Relaxed structures: Mg2H2O3

Sheets with different numbers of (0001) layers were taken from layered Mg2H2O3, stacked as in the bulk. Each sheet stands free in vacuum, and its atoms and in-plane lattice relaxed.

Mg2H2O3 (P-3m1), relaxed in r2SCAN+D3(BJ) (VASP):
{"group": "P-3m1", "cell": {"a": 3.034, "c": 7.216}, "sites": [["H", "2d", "1/3", "2/3", 0.5543], ["Mg", "2d", "1/3", "2/3", 0.1671], ["O", "1a", 0, 0, 0], ["O", "2d", "1/3", "2/3", 0.6874]]}

Mg2H2O3 (P-3m1), relaxed in optB88-vdW (SIESTA):
{"group": "P-3m1", "cell": {"a": 3.094, "c": 7.375}, "sites": [["H", "2d", "1/3", "2/3", 0.5577], ["Mg", "2d", "1/3", "2/3", 0.1669], ["O", "1a", 0, 0, 0], ["O", "2d", "1/3", "2/3", 0.6905]]}

A sheet of Mg2H2O3 (P-3m1), 1 layer, relaxed in r2SCAN+D3(BJ) (VASP):
7
Lattice="3.0392 0 0 -1.5196 2.632 0 0 0 19.4863" pbc="T T F"
H 1.52 0.877 6.536
O 1.52 0.877 7.494
Mg 0 1.755 8.533
O 0 0 9.743
Mg 1.52 0.877 10.953
O 0 1.755 11.993
H 0 1.755 12.95

A sheet of Mg2H2O3 (P-3m1), 1 layer, relaxed in rev-vdW-DF2 (VASP):
7
Lattice="3.0719 0 0 -1.5359 2.6603 0 0 0 19.4863" pbc="T T F"
H 1.536 0.887 6.512
O 1.536 0.887 7.48
Mg 0 1.774 8.522
O 0 0 9.743
Mg 1.536 0.887 10.964
O 0 1.774 12.006
H 0 1.774 12.975

A sheet of Mg2H2O3 (P-3m1), 1 layer, relaxed in optB88-vdW (SIESTA):
7
Lattice="3.0961 0 0 -1.548 2.6813 0 0 0 19.4863" pbc="T T F"
H 1.548 0.894 6.496
O 1.548 0.894 7.472
Mg 0 1.788 8.511
O 0 0 9.743
Mg 1.548 0.894 10.975
O 0 1.788 12.014
H 0 1.788 12.99

A sheet of Mg2H2O3 (P-3m1), 2 layers, relaxed in r2SCAN+D3(BJ) (VASP):
14
Lattice="3.0365 0 0 -1.5183 2.6297 0 0 0 26.8337" pbc="T T F"
H 1.518 0.877 6.591
O 1.518 0.877 7.548
Mg 0 1.753 8.589
O 0 0 9.799
Mg 1.518 0.877 11.006
O 0 1.753 12.056
H 0 1.753 13.017
H 1.518 0.877 13.817
O 1.518 0.877 14.778
Mg 0 1.753 15.828
O 0 0 17.035
Mg 1.518 0.877 18.245
O 0 1.753 19.285
H 0 1.753 20.243

A sheet of Mg2H2O3 (P-3m1), 2 layers, relaxed in rev-vdW-DF2 (VASP):
14
Lattice="3.0707 0 0 -1.5354 2.6593 0 0 0 26.8337" pbc="T T F"
H 1.535 0.886 6.493
O 1.535 0.886 7.461
Mg 0 1.773 8.504
O 0 0 9.726
Mg 1.535 0.886 10.946
O 0 1.773 11.999
H 0 1.773 12.971
H 1.535 0.886 13.863
O 1.535 0.886 14.835
Mg 0 1.773 15.888
O 0 0 17.108
Mg 1.535 0.886 18.33
O 0 1.773 19.373
H 0 1.773 20.341

A sheet of Mg2H2O3 (P-3m1), 2 layers, relaxed in optB88-vdW (SIESTA):
14
Lattice="3.0954 0 0 -1.5477 2.6807 0 0 0 26.8337" pbc="T T F"
H 1.548 0.894 6.486
O 1.548 0.894 7.462
Mg 0 1.787 8.501
O 0 0 9.733
Mg 1.548 0.894 10.963
O 0 1.787 12.015
H 0 1.787 12.994
H 1.548 0.894 13.84
O 1.548 0.894 14.819
Mg 0 1.787 15.87
O 0 0 17.101
Mg 1.548 0.894 18.333
O 0 1.787 19.372
H 0 1.787 20.348
